Relaxed structures: ScZn2

In ScZn2, a fraction x of the Sc atoms was replaced by Ag. Every composition used one cell of 12 atoms with 4 of these sites, and the atoms and the lattice relaxed.

ScZn2 (P63/mmc), relaxed in r2SCAN (our DFT code):
{"group": "P6_3/mmc", "cell": {"a": 5.218, "c": 8.408}, "sites": [["Sc", "4f", "1/3", "2/3", 0.0617], ["Zn", "2a", 0, 0, 0], ["Zn", "6h", 0.1708, 0.3417, 0.75]]}

ScZn2 (P63/mmc), relaxed in PBEsol (our DFT code):
{"group": "P6_3/mmc", "cell": {"a": 5.188, "c": 8.325}, "sites": [["Sc", "4f", "1/3", "2/3", 0.0608], ["Zn", "2a", 0, 0, 0], ["Zn", "6h", 0.1707, 0.3414, 0.75]]}

ScZn2 (P63/mmc), relaxed in HSE06 (our DFT code):
{"group": "P6_3/mmc", "cell": {"a": 5.275, "c": 8.515}, "sites": [["Sc", "4f", "1/3", "2/3", 0.0619], ["Zn", "2a", 0, 0, 0], ["Zn", "6h", 0.1712, 0.3424, 0.75]]}

ScZn2 (P63/mmc), relaxed in HSE03 (our DFT code):
{"group": "P6_3/mmc", "cell": {"a": 5.28, "c": 8.526}, "sites": [["Sc", "4f", "1/3", "2/3", 0.0621], ["Zn", "2a", 0, 0, 0], ["Zn", "6h", 0.1712, 0.3424, 0.75]]}

ScZn2 (P63/mmc), relaxed in vdW-DF2 (SIESTA):
{"group": "P6_3/mmc", "cell": {"a": 5.319, "c": 8.547}, "sites": [["Sc", "4f", "1/3", "2/3", 0.0619], ["Zn", "2a", 0, 0, 0], ["Zn", "6h", 0.1708, 0.3416, 0.75]]}

Sc3AgZn8 (P3m1), relaxed in PBEsol (our DFT code):
{"group": "P3m1", "cell": {"a": 5.106, "c": 8.36}, "sites": [["Ag", "1b", "1/3", "2/3", 0.0675], ["Sc", "1b", "1/3", "2/3", 0.4338], ["Sc", "1c", "2/3", "1/3", 0.5632], ["Sc", "1c", "2/3", "1/3", 0.9422], ["Zn", "1a", 0, 0, 0.494], ["Zn", "1a", 0, 0, 0.9998], ["Zn", "3d", 0.1702, 0.3404, 0.7493], ["Zn", "3d", 0.3407, 0.1704, 0.2506]]}

Sc3AgZn8 (P3m1), relaxed in HSE06 (our DFT code):
{"group": "P3m1", "cell": {"a": 5.206, "c": 8.523}, "sites": [["Ag", "1b", "1/3", "2/3", 0.0671], ["Sc", "1b", "1/3", "2/3", 0.4331], ["Sc", "1c", "2/3", "1/3", 0.5632], ["Sc", "1c", "2/3", "1/3", 0.9424], ["Zn", "1a", 0, 0, 0.0005], ["Zn", "1a", 0, 0, 0.4929], ["Zn", "3d", 0.1703, 0.3407, 0.7495], ["Zn", "3d", 0.3415, 0.1707, 0.2508]]}

Sc3AgZn8 (P3m1), relaxed in HSE03 (our DFT code):
{"group": "P3m1", "cell": {"a": 5.213, "c": 8.527}, "sites": [["Ag", "1b", "1/3", "2/3", 0.0671], ["Sc", "1b", "1/3", "2/3", 0.433], ["Sc", "1c", "2/3", "1/3", 0.5634], ["Sc", "1c", "2/3", "1/3", 0.9423], ["Zn", "1a", 0, 0, 0.0004], ["Zn", "1a", 0, 0, 0.4932], ["Zn", "3d", 0.1703, 0.3407, 0.7493], ["Zn", "3d", 0.3416, 0.1708, 0.2509]]}

Sc3AgZn8 (P3m1), relaxed in vdW-DF2 (SIESTA):
{"group": "P3m1", "cell": {"a": 5.272, "c": 8.565}, "sites": [["Ag", "1b", "1/3", "2/3", 0.0653], ["Sc", "1b", "1/3", "2/3", 0.4343], ["Sc", "1c", "2/3", "1/3", 0.5635], ["Sc", "1c", "2/3", "1/3", 0.9412], ["Zn", "1a", 0, 0, 0.0001], ["Zn", "1a", 0, 0, 0.4944], ["Zn", "3d", 0.1703, 0.3407, 0.7486], ["Zn", "3d", 0.3414, 0.1707, 0.2519]]}

ScAgZn4 (P63mc), relaxed in PBEsol (our DFT code):
{"group": "P6_3mc", "cell": {"a": 5.032, "c": 8.439}, "sites": [["Ag", "2b", "1/3", "2/3", 0.0744], ["Sc", "2b", "1/3", "2/3", 0.4428], ["Zn", "2a", 0, 0, 0.4922], ["Zn", "6c", 0.1702, 0.3403, 0.7469]]}

ScAgZn4 (P63mc), relaxed in HSE06 (our DFT code):
{"group": "P6_3mc", "cell": {"a": 5.134, "c": 8.606}, "sites": [["Ag", "2b", "1/3", "2/3", 0.0738], ["Sc", "2b", "1/3", "2/3", 0.4441], ["Zn", "2a", 0, 0, 0.4912], ["Zn", "6c", 0.1701, 0.3402, 0.747]]}

ScAgZn4 (P63mc), relaxed in HSE03 (our DFT code):
{"group": "P6_3mc", "cell": {"a": 5.141, "c": 8.61}, "sites": [["Ag", "2b", "1/3", "2/3", 0.0738], ["Sc", "2b", "1/3", "2/3", 0.4438], ["Zn", "2a", 0, 0, 0.4914], ["Zn", "6c", 0.1702, 0.3403, 0.747]]}

ScAgZn4 (P63mc), relaxed in vdW-DF2 (SIESTA):
{"group": "P6_3mc", "cell": {"a": 5.205, "c": 8.69}, "sites": [["Ag", "2b", "1/3", "2/3", 0.0697], ["Sc", "2b", "1/3", "2/3", 0.4426], ["Zn", "2a", 0, 0, 0.4934], ["Zn", "6c", 0.1704, 0.3409, 0.7481]]}

ScAg3Zn8 (P3m1), relaxed in PBEsol (our DFT code) (doubtful: the k-mesh, or the interpolation on it, may be too coarse):
{"group": "P3m1", "cell": {"a": 5.009, "c": 8.326}, "sites": [["Ag", "1a", 0, 0, 0.5739], ["Ag", "1c", "2/3", "1/3", 0.058], ["Ag", "1c", "2/3", "1/3", 0.4395], ["Sc", "1a", 0, 0, 0.9387], ["Zn", "1b", "1/3", "2/3", 0.0002], ["Zn", "1b", "1/3", "2/3", 0.4971], ["Zn", "3d", 0.1631, 0.3262, 0.252], ["Zn", "3d", 0.5025, 0.005, 0.7455]]}

ScAg3Zn8 (P3m1), relaxed in HSE06 (our DFT code) (doubtful: the k-mesh, or the interpolation on it, may be too coarse):
{"group": "P3m1", "cell": {"a": 5.111, "c": 8.513}, "sites": [["Ag", "1a", 0, 0, 0.5761], ["Ag", "1c", "2/3", "1/3", 0.0569], ["Ag", "1c", "2/3", "1/3", 0.4405], ["Sc", "1a", 0, 0, 0.9387], ["Zn", "1b", "1/3", "2/3", 0.4976], ["Zn", "1b", "1/3", "2/3", 0.9994], ["Zn", "3d", 0.1633, 0.3267, 0.2513], ["Zn", "3d", 0.5024, 0.0047, 0.7457]]}

ScAg3Zn8 (P3m1), relaxed in HSE03 (our DFT code) (doubtful: the k-mesh, or the interpolation on it, may be too coarse):
{"group": "P3m1", "cell": {"a": 5.119, "c": 8.515}, "sites": [["Ag", "1a", 0, 0, 0.5758], ["Ag", "1c", "2/3", "1/3", 0.0571], ["Ag", "1c", "2/3", "1/3", 0.4403], ["Sc", "1a", 0, 0, 0.9386], ["Zn", "1b", "1/3", "2/3", 0.4975], ["Zn", "1b", "1/3", "2/3", 0.9994], ["Zn", "3d", 0.1632, 0.3265, 0.2514], ["Zn", "3d", 0.5024, 0.0049, 0.7458]]}

ScAg3Zn8 (P3m1), relaxed in vdW-DF2 (SIESTA) (doubtful: the k-mesh, or the interpolation on it, may be too coarse):
{"group": "P3m1", "cell": {"a": 5.186, "c": 8.587}, "sites": [["Ag", "1a", 0, 0, 0.5706], ["Ag", "1c", "2/3", "1/3", 0.0595], ["Ag", "1c", "2/3", "1/3", 0.4378], ["Sc", "1a", 0, 0, 0.9375], ["Zn", "1b", "1/3", "2/3", 0.0001], ["Zn", "1b", "1/3", "2/3", 0.498], ["Zn", "3d", 0.1627, 0.3254, 0.251], ["Zn", "3d", 0.5027, 0.0055, 0.7479]]}

AgZn2 (P63/mmc), relaxed in HSE06 (our DFT code) (doubtful: the k-mesh, or the interpolation on it, may be too coarse):
{"group": "P6_3/mmc", "cell": {"a": 5.166, "c": 8.112}, "sites": [["Ag", "4f", "1/3", "2/3", 0.0627], ["Zn", "2a", 0, 0, 0], ["Zn", "6h", 0.1721, 0.3441, 0.75]]}

AgZn2 (P63/mmc), relaxed in HSE03 (our DFT code) (doubtful: the k-mesh, or the interpolation on it, may be too coarse):
{"group": "P6_3/mmc", "cell": {"a": 5.17, "c": 8.133}, "sites": [["Ag", "4f", "1/3", "2/3", 0.0627], ["Zn", "2a", 0, 0, 0], ["Zn", "6h", 0.172, 0.344, 0.75]]}

AgZn2 (P63/mmc), relaxed in vdW-DF2 (SIESTA) (doubtful: the k-mesh, or the interpolation on it, may be too coarse):
{"group": "P6_3/mmc", "cell": {"a": 5.212, "c": 8.312}, "sites": [["Ag", "4f", "1/3", "2/3", 0.0636], ["Zn", "2a", 0, 0, 0], ["Zn", "6h", 0.1719, 0.3437, 0.75]]}
